Relaxed structures: MgYSn2

Shear strain was applied to MgYSn2 between [001] and [110]. The strain is the decrease of the right angle between them, in hundredths of a radian. Only the atoms relaxed in the strained cells.

MgYSn2 (P4/mmm), relaxed in LDA (VASP):
{"group": "P4/mmm", "cell": {"a": 4.662, "c": 4.271}, "sites": [["Mg", "1c", 0.5, 0.5, 0], ["Sn", "2e", 0, 0.5, 0.5], ["Y", "1a", 0, 0, 0]]}

MgYSn2 (P4/mmm), relaxed in rMS-RPBEl (VASP):
{"group": "P4/mmm", "cell": {"a": 4.769, "c": 4.368}, "sites": [["Mg", "1c", 0.5, 0.5, 0], ["Sn", "2e", 0, 0.5, 0.5], ["Y", "1a", 0, 0, 0]]}

MgYSn2 (P4/mmm), relaxed in SCAN (VASP):
{"group": "P4/mmm", "cell": {"a": 4.755, "c": 4.32}, "sites": [["Mg", "1c", 0.5, 0.5, 0], ["Sn", "2e", 0, 0.5, 0.5], ["Y", "1a", 0, 0, 0]]}

MgYSn2 (P4/mmm), relaxed in optB88-vdW (CP2K):
{"group": "P4/mmm", "cell": {"a": 4.853, "c": 4.385}, "sites": [["Mg", "1c", 0.5, 0.5, 0], ["Sn", "2e", 0, 0.5, 0.5], ["Y", "1a", 0, 0, 0]]}

MgYSn2 (P4/mmm), +0.75% shear strain between [001] and [110], relaxed in r2SCAN (our DFT code):
{"group": "C2/m", "cell": {"a": 6.724, "b": 6.724, "c": 4.363, "beta": 90.43}, "sites": [["Mg", "2b", 0, 0.5, 0], ["Sn", "4f", 0.25, 0.25, 0.5], ["Y", "2a", 0, 0, 0]]}

MgYSn2 (P4/mmm), +0.75% shear strain between [001] and [110], relaxed in PBEsol (our DFT code):
{"group": "C2/m", "cell": {"a": 6.661, "b": 6.661, "c": 4.317, "beta": 90.43}, "sites": [["Mg", "2b", 0, 0.5, 0], ["Sn", "4f", 0.25, 0.25, 0.5], ["Y", "2a", 0, 0, 0]]}

MgYSn2 (P4/mmm), +0.75% shear strain between [001] and [110], relaxed in rMS-RPBEl (VASP):
{"group": "C2/m", "cell": {"a": 6.744, "b": 6.744, "c": 4.369, "beta": 90.43}, "sites": [["Mg", "2b", 0, 0.5, 0], ["Sn", "4f", 0.25, 0.25, 0.5], ["Y", "2a", 0, 0, 0]]}

MgYSn2 (P4/mmm), +0.75% shear strain between [001] and [110], relaxed in SCAN (VASP):
{"group": "C2/m", "cell": {"a": 6.725, "b": 6.725, "c": 4.32, "beta": 90.43}, "sites": [["Mg", "2b", 0, 0.5, 0], ["Sn", "4f", 0.25, 0.25, 0.5], ["Y", "2a", 0, 0, 0]]}

MgYSn2 (P4/mmm), +0.75% shear strain between [001] and [110], relaxed in HISS (our DFT code):
{"group": "C2/m", "cell": {"a": 6.706, "b": 6.706, "c": 4.35, "beta": 90.43}, "sites": [["Mg", "2b", 0, 0.5, 0], ["Sn", "4f", 0.25, 0.25, 0.5], ["Y", "2a", 0, 0, 0]]}

MgYSn2 (P4/mmm), +0.75% shear strain between [001] and [110], relaxed in HSE06 (our DFT code):
{"group": "C2/m", "cell": {"a": 6.718, "b": 6.718, "c": 4.353, "beta": 90.43}, "sites": [["Mg", "2b", 0, 0.5, 0], ["Sn", "4f", 0.25, 0.25, 0.5], ["Y", "2a", 0, 0, 0]]}

MgYSn2 (P4/mmm), +0.75% shear strain between [001] and [110], relaxed in optB88-vdW (CP2K):
{"group": "C2/m", "cell": {"a": 6.864, "b": 6.863, "c": 4.385, "beta": 90.43}, "sites": [["Mg", "2b", 0, 0.5, 0], ["Sn", "4f", 0.25, 0.25, 0.5], ["Y", "2a", 0, 0, 0]]}

MgYSn2 (P4/mmm), +1.5% shear strain between [001] and [110], relaxed in r2SCAN (our DFT code):
{"group": "C2/m", "cell": {"a": 6.724, "b": 6.724, "c": 4.363, "beta": 90.86}, "sites": [["Mg", "2b", 0, 0.5, 0], ["Sn", "4f", 0.25, 0.25, 0.5], ["Y", "2a", 0, 0, 0]]}

MgYSn2 (P4/mmm), +1.5% shear strain between [001] and [110], relaxed in PBEsol (our DFT code):
{"group": "C2/m", "cell": {"a": 6.661, "b": 6.661, "c": 4.317, "beta": 90.86}, "sites": [["Mg", "2b", 0, 0.5, 0], ["Sn", "4f", 0.25, 0.25, 0.5], ["Y", "2a", 0, 0, 0]]}

MgYSn2 (P4/mmm), +1.5% shear strain between [001] and [110], relaxed in rMS-RPBEl (VASP):
{"group": "C2/m", "cell": {"a": 6.744, "b": 6.744, "c": 4.369, "beta": 90.86}, "sites": [["Mg", "2b", 0, 0.5, 0], ["Sn", "4f", 0.25, 0.25, 0.5], ["Y", "2a", 0, 0, 0]]}

MgYSn2 (P4/mmm), +1.5% shear strain between [001] and [110], relaxed in SCAN (VASP):
{"group": "C2/m", "cell": {"a": 6.725, "b": 6.725, "c": 4.32, "beta": 90.86}, "sites": [["Mg", "2b", 0, 0.5, 0], ["Sn", "4f", 0.25, 0.25, 0.5], ["Y", "2a", 0, 0, 0]]}

MgYSn2 (P4/mmm), +1.5% shear strain between [001] and [110], relaxed in HISS (our DFT code):
{"group": "C2/m", "cell": {"a": 6.706, "b": 6.706, "c": 4.35, "beta": 90.86}, "sites": [["Mg", "2b", 0, 0.5, 0], ["Sn", "4f", 0.25, 0.25, 0.5], ["Y", "2a", 0, 0, 0]]}

MgYSn2 (P4/mmm), +1.5% shear strain between [001] and [110], relaxed in HSE06 (our DFT code):
{"group": "C2/m", "cell": {"a": 6.719, "b": 6.718, "c": 4.353, "beta": 90.86}, "sites": [["Mg", "2b", 0, 0.5, 0], ["Sn", "4f", 0.25, 0.25, 0.5], ["Y", "2a", 0, 0, 0]]}

MgYSn2 (P4/mmm), +1.5% shear strain between [001] and [110], relaxed in optB88-vdW (CP2K):
{"group": "C2/m", "cell": {"a": 6.864, "b": 6.863, "c": 4.385, "beta": 90.86}, "sites": [["Mg", "2b", 0, 0.5, 0], ["Sn", "4f", 0.25, 0.25, 0.5], ["Y", "2a", 0, 0, 0]]}

MgYSn2 (P4/mmm), +2.25% shear strain between [001] and [110], relaxed in r2SCAN (our DFT code):
{"group": "C2/m", "cell": {"a": 6.724, "b": 6.724, "c": 4.363, "beta": 91.29}, "sites": [["Mg", "2b", 0, 0.5, 0], ["Sn", "4f", 0.25, 0.25, 0.5], ["Y", "2a", 0, 0, 0]]}

MgYSn2 (P4/mmm), +2.25% shear strain between [001] and [110], relaxed in PBEsol (our DFT code):
{"group": "C2/m", "cell": {"a": 6.661, "b": 6.661, "c": 4.317, "beta": 91.29}, "sites": [["Mg", "2b", 0, 0.5, 0], ["Sn", "4f", 0.25, 0.25, 0.5], ["Y", "2a", 0, 0, 0]]}

MgYSn2 (P4/mmm), +2.25% shear strain between [001] and [110], relaxed in LDA (VASP):
{"group": "C2/m", "cell": {"a": 6.593, "b": 6.593, "c": 4.271, "beta": 91.29}, "sites": [["Mg", "2b", 0, 0.5, 0], ["Sn", "4f", 0.25, 0.25, 0.5], ["Y", "2a", 0, 0, 0]]}

MgYSn2 (P4/mmm), +2.25% shear strain between [001] and [110], relaxed in rMS-RPBEl (VASP):
{"group": "C2/m", "cell": {"a": 6.744, "b": 6.744, "c": 4.369, "beta": 91.29}, "sites": [["Mg", "2b", 0, 0.5, 0], ["Sn", "4f", 0.25, 0.25, 0.5], ["Y", "2a", 0, 0, 0]]}

MgYSn2 (P4/mmm), +2.25% shear strain between [001] and [110], relaxed in SCAN (VASP):
{"group": "C2/m", "cell": {"a": 6.725, "b": 6.725, "c": 4.32, "beta": 91.29}, "sites": [["Mg", "2b", 0, 0.5, 0], ["Sn", "4f", 0.25, 0.25, 0.5], ["Y", "2a", 0, 0, 0]]}

MgYSn2 (P4/mmm), +2.25% shear strain between [001] and [110], relaxed in HISS (our DFT code):
{"group": "C2/m", "cell": {"a": 6.707, "b": 6.706, "c": 4.35, "beta": 91.29}, "sites": [["Mg", "2b", 0, 0.5, 0], ["Sn", "4f", 0.25, 0.25, 0.5], ["Y", "2a", 0, 0, 0]]}

MgYSn2 (P4/mmm), +2.25% shear strain between [001] and [110], relaxed in HSE06 (our DFT code):
{"group": "C2/m", "cell": {"a": 6.719, "b": 6.718, "c": 4.353, "beta": 91.29}, "sites": [["Mg", "2b", 0, 0.5, 0], ["Sn", "4f", 0.25, 0.25, 0.5], ["Y", "2a", 0, 0, 0]]}

MgYSn2 (P4/mmm), +2.25% shear strain between [001] and [110], relaxed in optB88-vdW (CP2K):
{"group": "C2/m", "cell": {"a": 6.864, "b": 6.863, "c": 4.385, "beta": 91.29}, "sites": [["Mg", "2b", 0, 0.5, 0], ["Sn", "4f", 0.25, 0.25, 0.5], ["Y", "2a", 0, 0, 0]]}
